Relaxed structures: Ir3RuO8

In Ir3RuO8, every O atom was replaced by S, Se or Te. Each began in the structure of Ir3RuO8, and the atoms and the lattice relaxed within its symmetry.

Ir3RuS8 (R-3), relaxed in PBEsol (VASP):
{"group": "R-3", "cell": {"a": 7.985, "c": 9.803}, "sites": [["Ir", "9d", 0, 0.5, 0.5], ["Ru", "3b", 0, 0, 0.5], ["S", "6c", 0, 0, 0.131], ["S", "18f", 0.0017, 0.2485, 0.6234]]}

Ir3RuSe8 (R-3), relaxed in r2SCAN (VASP):
{"group": "R-3", "cell": {"a": 8.532, "c": 10.437}, "sites": [["Ir", "9e", 0, 0.5, 0], ["Ru", "3a", 0, 0, 0], ["Se", "6c", 0, 0, 0.3698], ["Se", "18f", 0.003, 0.7534, 0.1233]]}

Ir3RuTe8 (R-3), relaxed in PBEsol (VASP):
{"group": "R-3", "cell": {"a": 9.103, "c": 11.112}, "sites": [["Ir", "9e", 0, 0.5, 0], ["Ru", "3a", 0, 0, 0], ["Te", "6c", 0, 0, 0.3665], ["Te", "18f", 0.0093, 0.757, 0.1215]]}
